Relaxed structures: InGa2N3

In InGa2N3, one In atom in 6 (site 1 of 2) was replaced by Cd or Sn. All runs used one cell of 36 atoms, in which the atoms and the lattice relaxed.

Cd substituting for In (site 1 of 2) in InGa2N3 (P3m1), 1 in 6, relaxed in PBEsol (VASP):
{"group": "P31m", "cell": {"a": 5.683, "c": 16.334}, "sites": [["Cd", "1a", 0, 0, 0.4964], ["Ga", "1a", 0, 0, 0.162], ["Ga", "1a", 0, 0, 0.8476], ["Ga", "2b", "1/3", "2/3", 0.1616], ["Ga", "2b", "1/3", "2/3", 0.8488], ["Ga", "3c", 0, 0.6664, 0.3188], ["Ga", "3c", 0, 0.6671, 0.0051], ["In", "2b", "1/3", "2/3", 0.4918], ["In", "3c", 0, 0.6647, 0.6781], ["N", "1a", 0, 0, 0.2814], ["N", "1a", 0, 0, 0.6289], ["N", "1a", 0, 0, 0.9671], ["N", "2b", "1/3", "2/3", 0.2807], ["N", "2b", "1/3", "2/3", 0.6223], ["N", "2b", "1/3", "2/3", 0.968], ["N", "3c", 0, 0.6612, 0.4361], ["N", "3c", 0, 0.6651, 0.8113], ["N", "3c", 0, 0.667, 0.1242]]}

Sn substituting for In (site 1 of 2) in InGa2N3 (P3m1), 1 in 6, relaxed in PBEsol (VASP):
{"group": "P31m", "cell": {"a": 5.693, "c": 16.294}, "sites": [["Ga", "1a", 0, 0, 0.1514], ["Ga", "1a", 0, 0, 0.8387], ["Ga", "2b", "1/3", "2/3", 0.1518], ["Ga", "2b", "1/3", "2/3", 0.8384], ["Ga", "3c", 0, 0.3329, 0.6822], ["Ga", "3c", 0, 0.3335, 0.995], ["In", "2b", "1/3", "2/3", 0.5062], ["In", "3c", 0, 0.3311, 0.3222], ["N", "1a", 0, 0, 0.0311], ["N", "1a", 0, 0, 0.3831], ["N", "1a", 0, 0, 0.7182], ["N", "2b", "1/3", "2/3", 0.0314], ["N", "2b", "1/3", "2/3", 0.3763], ["N", "2b", "1/3", "2/3", 0.7175], ["N", "3c", 0, 0.3276, 0.5623], ["N", "3c", 0, 0.3327, 0.1883], ["N", "3c", 0, 0.3336, 0.8745], ["Sn", "1a", 0, 0, 0.5106]]}
